Relaxed structures: La3RuGa

In La3RuGa, every Ga atom was replaced by Al, In or Sn. Each began in the structure of La3RuGa, and the atoms and the lattice relaxed within its symmetry.

La3RuAl (Fmmm), relaxed in PBEsol (VASP):
{"group": "Fmmm", "cell": {"a": 6.717, "b": 9.558, "c": 16.126}, "sites": [["Al", "8g", 0.1903, 0, 0], ["La", "8i", 0, 0, 0.2016], ["La", "16m", 0, 0.2, 0.3992], ["Ru", "8f", 0.25, 0.25, 0.25]]}

La3RuIn (Fmmm), relaxed in PBEsol (VASP):
{"group": "Fmmm", "cell": {"a": 6.816, "b": 9.908, "c": 16.14}, "sites": [["In", "8g", 0.2033, 0, 0], ["La", "8i", 0, 0, 0.2032], ["La", "16m", 0, 0.2024, 0.3935], ["Ru", "8f", 0.25, 0.25, 0.25]]}

La3RuSn (Fmmm), relaxed in PBEsol (VASP):
{"group": "Fmmm", "cell": {"a": 6.841, "b": 9.776, "c": 16.13}, "sites": [["La", "8i", 0, 0, 0.2013], ["La", "16m", 0, 0.206, 0.3953], ["Ru", "8f", 0.25, 0.25, 0.25], ["Sn", "8g", 0.2059, 0, 0]]}

La3RuSn (Fmmm), held on the lattice of La3RuGa, relaxed in r2SCAN (VASP):
{"group": "Fmmm", "cell": {"a": 6.756, "b": 9.567, "c": 16.345}, "sites": [["La", "8i", 0, 0, 0.2018], ["La", "16m", 0, 0.2094, 0.3972], ["Ru", "8f", 0.25, 0.25, 0.25], ["Sn", "8g", 0.2069, 0, 0]]}

La3RuSn (Fmmm), held on the lattice of La3RuGa, relaxed in PBEsol (VASP):
{"group": "Fmmm", "cell": {"a": 6.633, "b": 9.407, "c": 16.151}, "sites": [["La", "8i", 0, 0, 0.2013], ["La", "16m", 0, 0.2087, 0.3976], ["Ru", "8f", 0.25, 0.25, 0.25], ["Sn", "8g", 0.2075, 0, 0]]}
